Relaxed structures: GaAlSb2

In GaAlSb2, one Ga atom in 8 (site 2 of 2) was replaced by Zn, Ge or Sn. All runs used one cell of 32 atoms, in which the atoms and the lattice relaxed.

GaAlSb2 (R3m), relaxed in r2SCAN+SOC:
{"group": "R3m", "cell": {"a": 4.355, "c": 42.608}, "sites": [["Al", "3a", 0, 0, 0.0002], ["Al", "3a", 0, 0, 0.2497], ["Ga", "3a", 0, 0, 0.4997], ["Ga", "3a", 0, 0, 0.7503], ["Sb", "3a", 0, 0, 0.0629], ["Sb", "3a", 0, 0, 0.3125], ["Sb", "3a", 0, 0, 0.5622], ["Sb", "3a", 0, 0, 0.8125]]}

Zn substituting for Ga (site 2 of 2) in GaAlSb2 (R3m), 1 in 8, relaxed in r2SCAN:
{"group": "R3m", "cell": {"a": 8.684, "c": 42.74}, "sites": [["Al", "3a", 0, 0, 0.7502], ["Al", "3a", 0, 0, 0.9996], ["Al", "9b", 0.1667, 0.3333, 0.0834], ["Al", "9b", 0.1675, 0.335, 0.3327], ["Ga", "3a", 0, 0, 0.5003], ["Ga", "9b", 0.0039, 0.502, 0.25], ["Ga", "9b", 0.1683, 0.3366, 0.8333], ["Sb", "3a", 0, 0, 0.1886], ["Sb", "3a", 0, 0, 0.438], ["Sb", "3a", 0, 0, 0.6879], ["Sb", "3a", 0, 0, 0.9369], ["Sb", "9b", 0.0002, 0.5001, 0.4379], ["Sb", "9b", 0.0045, 0.5022, 0.9371], ["Sb", "9b", 0.1669, 0.3339, 0.0208], ["Sb", "9b", 0.1671, 0.3342, 0.5212], ["Zn", "3a", 0, 0, 0.2494]]}

Zn substituting for Ga (site 2 of 2) in GaAlSb2 (R3m), 1 in 8, relaxed in PBEsol:
{"group": "R3m", "cell": {"a": 8.652, "c": 42.587}, "sites": [["Al", "3a", 0, 0, 0.7502], ["Al", "3a", 0, 0, 0.9994], ["Al", "9b", 0.1667, 0.3334, 0.0833], ["Al", "9b", 0.1675, 0.3351, 0.3325], ["Ga", "3a", 0, 0, 0.5004], ["Ga", "9b", 0.0042, 0.5021, 0.2501], ["Ga", "9b", 0.1684, 0.3368, 0.8334], ["Sb", "3a", 0, 0, 0.1888], ["Sb", "3a", 0, 0, 0.4381], ["Sb", "3a", 0, 0, 0.6879], ["Sb", "3a", 0, 0, 0.9368], ["Sb", "9b", 0.0002, 0.5001, 0.438], ["Sb", "9b", 0.0055, 0.5028, 0.937], ["Sb", "9b", 0.167, 0.334, 0.0207], ["Sb", "9b", 0.1672, 0.3343, 0.5212], ["Zn", "3a", 0, 0, 0.2495]]}

Zn substituting for Ga (site 2 of 2) in GaAlSb2 (R3m), 1 in 8, relaxed in r2SCAN+SOC:
{"group": "R3m", "cell": {"a": 8.693, "c": 42.655}, "sites": [["Al", "3a", 0, 0, 0.7502], ["Al", "3a", 0, 0, 0.9995], ["Al", "9b", 0.1667, 0.3334, 0.0834], ["Al", "9b", 0.1674, 0.3349, 0.3326], ["Ga", "3a", 0, 0, 0.5004], ["Ga", "9b", 0.0042, 0.5021, 0.2503], ["Ga", "9b", 0.1682, 0.3364, 0.8335], ["Sb", "3a", 0, 0, 0.1885], ["Sb", "3a", 0, 0, 0.438], ["Sb", "3a", 0, 0, 0.6878], ["Sb", "3a", 0, 0, 0.9368], ["Sb", "9b", 0.0002, 0.5001, 0.4379], ["Sb", "9b", 0.0047, 0.5023, 0.937], ["Sb", "9b", 0.1669, 0.3338, 0.0206], ["Sb", "9b", 0.167, 0.3341, 0.5212], ["Zn", "3a", 0, 0, 0.2496]]}

Ge substituting for Ga (site 2 of 2) in GaAlSb2 (R3m), 1 in 8, relaxed in r2SCAN:
{"group": "R3m", "cell": {"a": 8.755, "c": 42.551}, "sites": [["Al", "3a", 0, 0, 0.7508], ["Al", "3a", 0, 0, 0.9999], ["Al", "9b", 0.0001, 0.5, 0.7505], ["Al", "9b", 0.1668, 0.3335, 0.3335], ["Ga", "3a", 0, 0, 0.5003], ["Ga", "9b", 0.0012, 0.5006, 0.5006], ["Ga", "9b", 0.1679, 0.3359, 0.5824], ["Ge", "3a", 0, 0, 0.2504], ["Sb", "3a", 0, 0, 0.187], ["Sb", "3a", 0, 0, 0.4377], ["Sb", "3a", 0, 0, 0.6877], ["Sb", "3a", 0, 0, 0.937], ["Sb", "9b", 0.0002, 0.5001, 0.6874], ["Sb", "9b", 0.0005, 0.5002, 0.1869], ["Sb", "9b", 0.167, 0.3339, 0.7712], ["Sb", "9b", 0.1702, 0.3404, 0.2705]]}

Ge substituting for Ga (site 2 of 2) in GaAlSb2 (R3m), 1 in 8, relaxed in PBEsol:
{"group": "R3m", "cell": {"a": 8.724, "c": 42.409}, "sites": [["Al", "3a", 0, 0, 0], ["Al", "3a", 0, 0, 0.2492], ["Al", "9b", 0.1667, 0.3334, 0.5828], ["Al", "9b", 0.1667, 0.3334, 0.3332], ["Ga", "3a", 0, 0, 0.4997], ["Ga", "9b", 0.003, 0.5015, 0.751], ["Ga", "9b", 0.1673, 0.3346, 0.8327], ["Ge", "3a", 0, 0, 0.7496], ["Sb", "3a", 0, 0, 0.0629], ["Sb", "3a", 0, 0, 0.3124], ["Sb", "3a", 0, 0, 0.5623], ["Sb", "3a", 0, 0, 0.813], ["Sb", "9b", 0.0006, 0.5003, 0.5621], ["Sb", "9b", 0.0069, 0.5034, 0.0629], ["Sb", "9b", 0.1668, 0.3335, 0.6459], ["Sb", "9b", 0.167, 0.3339, 0.1465]]}

Ge substituting for Ga (site 2 of 2) in GaAlSb2 (R3m), 1 in 8, relaxed in r2SCAN+SOC:
{"group": "R3m", "cell": {"a": 8.754, "c": 42.554}, "sites": [["Al", "3a", 0, 0, 0.7508], ["Al", "3a", 0, 0, 0.9999], ["Al", "9b", 0.0001, 0.5, 0.7505], ["Al", "9b", 0.1668, 0.3336, 0.3335], ["Ga", "3a", 0, 0, 0.5003], ["Ga", "9b", 0.0012, 0.5006, 0.5006], ["Ga", "9b", 0.1679, 0.3358, 0.5824], ["Ge", "3a", 0, 0, 0.2504], ["Sb", "3a", 0, 0, 0.187], ["Sb", "3a", 0, 0, 0.4377], ["Sb", "3a", 0, 0, 0.6877], ["Sb", "3a", 0, 0, 0.937], ["Sb", "9b", 0.0001, 0.5001, 0.6874], ["Sb", "9b", 0.0005, 0.5002, 0.1869], ["Sb", "9b", 0.167, 0.3339, 0.7712], ["Sb", "9b", 0.1703, 0.3406, 0.2705]]}

Sn substituting for Ga (site 2 of 2) in GaAlSb2 (R3m), 1 in 8, relaxed in r2SCAN:
{"group": "R3m", "cell": {"a": 8.788, "c": 42.798}, "sites": [["Al", "3a", 0, 0, 0.2491], ["Al", "3a", 0, 0, 0.9999], ["Al", "9b", 0.0001, 0.5001, 0.2495], ["Al", "9b", 0.0017, 0.5009, 0.9991], ["Ga", "3a", 0, 0, 0.4998], ["Ga", "9b", 0.0043, 0.5022, 0.7512], ["Ga", "9b", 0.1685, 0.3369, 0.8334], ["Sb", "3a", 0, 0, 0.0627], ["Sb", "3a", 0, 0, 0.3115], ["Sb", "3a", 0, 0, 0.5624], ["Sb", "3a", 0, 0, 0.8157], ["Sb", "9b", 0.0001, 0.5001, 0.5625], ["Sb", "9b", 0.0199, 0.5099, 0.0617], ["Sb", "9b", 0.1668, 0.3337, 0.6458], ["Sb", "9b", 0.1671, 0.3341, 0.1465], ["Sn", "3a", 0, 0, 0.7495]]}

Sn substituting for Ga (site 2 of 2) in GaAlSb2 (R3m), 1 in 8, relaxed in PBEsol:
{"group": "R3m", "cell": {"a": 8.758, "c": 42.63}, "sites": [["Al", "3a", 0, 0, 0.2489], ["Al", "3a", 0, 0, 0.9999], ["Al", "9b", 0.0002, 0.5001, 0.2495], ["Al", "9b", 0.0018, 0.5009, 0.9991], ["Ga", "3a", 0, 0, 0.4999], ["Ga", "9b", 0.0049, 0.5025, 0.7513], ["Ga", "9b", 0.1684, 0.3367, 0.8334], ["Sb", "3a", 0, 0, 0.0627], ["Sb", "3a", 0, 0, 0.3114], ["Sb", "3a", 0, 0, 0.5623], ["Sb", "3a", 0, 0, 0.8155], ["Sb", "9b", 0.0004, 0.5002, 0.5624], ["Sb", "9b", 0.0208, 0.5104, 0.0618], ["Sb", "9b", 0.1668, 0.3337, 0.6459], ["Sb", "9b", 0.1671, 0.3341, 0.1467], ["Sn", "3a", 0, 0, 0.7492]]}

Sn substituting for Ga (site 2 of 2) in GaAlSb2 (R3m), 1 in 8, relaxed in r2SCAN+SOC:
{"group": "R3m", "cell": {"a": 8.788, "c": 42.792}, "sites": [["Al", "3a", 0, 0, 0], ["Al", "3a", 0, 0, 0.751], ["Al", "9b", 0.1667, 0.3335, 0.0838], ["Al", "9b", 0.1676, 0.3351, 0.3342], ["Ga", "3a", 0, 0, 0.5002], ["Ga", "9b", 0.0036, 0.5018, 0.4999], ["Ga", "9b", 0.1688, 0.3376, 0.5822], ["Sb", "3a", 0, 0, 0.1843], ["Sb", "3a", 0, 0, 0.4376], ["Sb", "3a", 0, 0, 0.6886], ["Sb", "3a", 0, 0, 0.9373], ["Sb", "9b", 0.0004, 0.5002, 0.6875], ["Sb", "9b", 0.0008, 0.5004, 0.1868], ["Sb", "9b", 0.1668, 0.3335, 0.7708], ["Sb", "9b", 0.1767, 0.3534, 0.2716], ["Sn", "3a", 0, 0, 0.2506]]}
